K4ZnHgCl8 (Pm)

K4ZnHgCl8 was built from Cs2HgI4 (P21) by replacing I by Cl, then replacing 50% of the Hg by Zn in an ordered pattern, then replacing Cs by K.

Method
VASP relaxed the cell in r2SCAN, with PBE PAW potentials (Cl, K_sv, Zn, Hg), a 450 eV cutoff, Gaussian smearing of 0.02 eV. That geometry also served for the hybrid HSE06@PBE (GPAW). A copy was also relaxed with PBEsol (VASP).

Computing times, on virtual CPUs of a shared AMD EPYC server
Method | k-points | One run
r2SCAN (VASP) | 4×3×3 | not given
PBEsol (VASP) | 4×3×3 | not given
r2SCAN+rVV10 (VASP) | 4×3×3 | not given
HSE06@PBE (GPAW) | 2×2×2 | 3.9 min on 4 CPUs
One run is the wall time to compute the 14-atom cell from scratch, at fixed geometry with those k-points, plus any analysis of its bands, orbitals and charges, which differs between methods.

Spin-orbit coupling is left out of the properties listed below, though the crystal holds Hg.

Structure
data_K4ZnHgCl8
_symmetry_space_group_name_H-M 'Pm'
_symmetry_Int_Tables_number 6
_cell_length_a 7.157
_cell_length_b 7.116
_cell_length_c 8.646
_cell_angle_alpha 90
_cell_angle_beta 108.33
_cell_angle_gamma 90
loop_
_atom_site_label
_atom_site_fract_x
_atom_site_fract_y
_atom_site_fract_z
Cl1 0.0065 0.2386 0.7606
Cl2 0.4218 0 0.1346
Cl3 0.5687 0.5 0.3981
Cl4 0.564 0.5 0.8883
Cl5 0.019 0.2451 0.2476
Cl6 0.4202 0 0.5696
K1 0.7344 0 0.937
K2 0.2142 0.5 0.555
K3 0.245 0.5 0.061
K4 0.7909 0 0.4455
Zn1 0.2365 0 0.3023
Hg1 0.7531 0.5 0.6924

Properties
Property | r2SCAN | HSE06@PBE | PBEsol
Band gap (eV) | 3.54 | 4.46 | 3.10
Formation energy (eV/atom) | −1.741 | n/a | −1.540
Volume per atom (Å³) | 29.86 | n/a | 29.50
Harmonic-mean electron mass (m_e) | 0.892 | n/a | 0.755

In r2SCAN the gap is direct; the valence edge is mainly Cl p; the conduction edge is mainly Hg s and Cl p. The machine-learned potential SevenNet-l3i5 disagrees on the volume per atom, giving 32.36 Å³.

Stability
At 0 K, the machine-learned potential SevenNet-l3i5 finds it unstable, with imaginary vibration at the zone centre (down to 34i cm⁻¹).